Crystal record: Sr2VAs2O9 (Cc)

The starting structure is Materials Project mp-1218545.

Method
VASP relaxed the atoms and the lattice in PBE+U, with PBE PAW potentials (O, V_pv, As, Sr_sv), a 520 eV cutoff, Gaussian smearing of 0.05 eV, U = 3.25 eV on V d and 4×4×4 k-points along the computed cell's own vectors. r2SCAN was run once at that geometry, with no U, from the same starting spins. The spins are collinear and spin–orbit coupling is left out, so no moment has an orbital part. An atom's moment is the part within a sphere round it, so the atoms' moments needn't add up to the cell's. In a test, such moments on V to Ni lay typically 0.2 to 0.4 μB from measured ordered moments. In a test, a search of spin orders like the one below ended with antiparallel spins for three in four known antiferromagnets, and with parallel ones for seven in eight ferromagnets.

Computing times, on virtual CPUs of a shared Intel Xeon server
Method | k-points | Work | Runs | Total CPU time
PBE+U (VASP) | 4×4×4 | 1 cell of 28 atoms, relaxed | 3 | 3.9 h
r2SCAN (VASP) | 4×4×4 | 1 cell of 28 atoms, fixed geometry | 1 | 3 h
A total includes any relaxation, mostly from another method's geometry, and further runs for band edges, spin states, other properties or references, whose cells and meshes can differ.

The PBE+U formation energy is against the pure elements, each relaxed by the same method but with no U on V. It includes the fitted corrections of Wang et al. (2021) that the Materials Project uses: −0.687 eV for each O and −1.700 eV for each V. In a test on known compounds, such values lay typically 0.05 eV per atom from measured enthalpies, and over 0.18 in one case of ten. It doesn't show whether the crystal is stable against other compounds.

Results
Property | Method and value
Net spin moment of the 28-atom cell | PBE+U gives 2.00 μB, r2SCAN gives 2.00 μB
Formation energy | PBE+U gives −2.514 eV/atom
Volume | PBE+U gives 13.61 Å³ per atom

In PBE+U the state given has parallel spins, and a gap at the computed k-points. Its spins started with sizes of 3 μB on V. The crystal was first relaxed from a start with parallel spins, and one other pattern of signs was then tried at that geometry. The first state is the one given. The other had antiparallel spins that cancel, and lay 1 meV per atom of V above it. So small a difference leaves the true order open. The relaxation kept the symmetry of the atoms and their starting spins. Any distortions of under 0.02 Å were then averaged out.

Structure
The crystal is monoclinic, Cc (No. 9), with a = 7.625 Å, b = 16.552 Å, c = 7.009 Å, β = 120.5°. These and the sites are of the conventional cell, and the computed one has 28 atoms.

Element | Site | Position | Spin moment in PBE+U (μB) | Spin moment in r2SCAN (μB)
O | 4a | 0.1346, 0.3621, 0.4859 | 0.00 | 0.00
O | 4a | 0.3612, 0.1389, 0.5188 | 0.00 | 0.00
O | 4a | 0.0006, 0.2145, 0.2448 | −0.10 | −0.13
O | 4a | 0.3297, 0.0179, 0.7706 | 0.00 | 0.00
O | 4a | 0.1748, 0.4793, 0.2286 | 0.00 | 0.00
O | 4a | 0.3320, 0.2734, 0.2726 | 0.00 | 0.01
O | 4a | 0.1620, 0.2307, 0.7281 | 0.00 | 0.00
O | 4a | 0.1189, 0.1011, 0.9780 | 0.00 | 0.00
O | 4a | 0.3871, 0.3987, 0.0211 | 0.00 | 0.00
V | 4a | 0.2733, 0.7457, 0.0236 | 1.06 | 1.05
As | 4a | 0.0010, 0.4229, 0.2511 | 0.00 | 0.00
As | 4a | 0.0007, 0.1620, 0.7499 | 0.00 | 0.00
Sr | 4a | 0.0035, 0.0454, 0.2525 | 0.00 | 0.00
Sr | 4a | 0.0013, 0.6246, 0.2546 | 0.00 | 0.00